Computed properties of Y2AlInCl8 (P-1)

This crystal was derived from YGaI4 (C2/m) by replacing Ga by Al, then replacing 50% of the Al by In in an ordered pattern, then replacing I by Cl.

How was it computed?
We optimised the atoms and lattice with plane-wave r2SCAN+rVV10 in our DFT code, keeping the symmetry. We then ran evGW@r2SCAN (VASP) on the result.

Computing times, on virtual CPUs of a shared AMD EPYC server
Method | k-points | One run
r2SCAN+rVV10 (our DFT code) | 4×4×3 | 63 s on 1 CPU
SCAN (VASP) | 4×4×3 | not given
v2-sregTM (VASP) | 4×4×3 | not given
HSE06 (VASP) | 2×2×2 | not given
DSH (VASP) | 2×2×2 | not given
evGW@r2SCAN (VASP) | 2×2×1 | not given
One run is the wall time to compute the 12-atom cell from scratch, at fixed geometry with those k-points, plus any analysis of its bands, orbitals and charges, which differs between methods. One run of DSH (VASP) leaves out the run for its permittivity.

An atom moved by 0.8 Å as the cell relaxed, so its bonds may not be those that it was built with. The cell's proportions changed by 64% as it relaxed. A machine-learned potential finds that this structure, once disturbed, distorts and gains at least 25 meV per atom. The evGW@r2SCAN gap is rough, as its basis and k-mesh aren't fully converged. evGW@r2SCAN tends to overestimate gaps.

What does the calculation predict?
Property | Method and value
Band gap (eV) | r2SCAN+rVV10 gives 2.56, evGW@r2SCAN gives 5.03
Formation energy (eV/atom) | r2SCAN+rVV10 gives −1.989
Volume per atom (Å³) | r2SCAN+rVV10 gives 27.90

In r2SCAN+rVV10 the gap is direct; the valence edge is mainly Al s and Cl p; the conduction edge is mainly Y d.

What is known of its stability?
At 0 K, r2SCAN+rVV10 finds it unstable, with imaginary vibration at the zone centre (down to 105i cm⁻¹).

Where are the atoms?
{"space_group": "P-1 (No. 2)", "abc_angstrom": [6.325, 7.225, 8.04], "angles": [73.84, 71.55, 85.71], "sites": [["In", "1h", 0.5, 0.5, 0.5], ["Al", "1e", 0.5, 0.5, 0], ["Y", "1a", 0, 0, 0], ["Y", "1b", 0, 0, 0.5], ["Cl", "2i", 0.1706, 0.3436, 0.3597], ["Cl", "2i", 0.1777, 0.3406, 0.8826], ["Cl", "2i", 0.2647, 0.8881, 0.2122], ["Cl", "2i", 0.7274, 0.0973, 0.2936]]}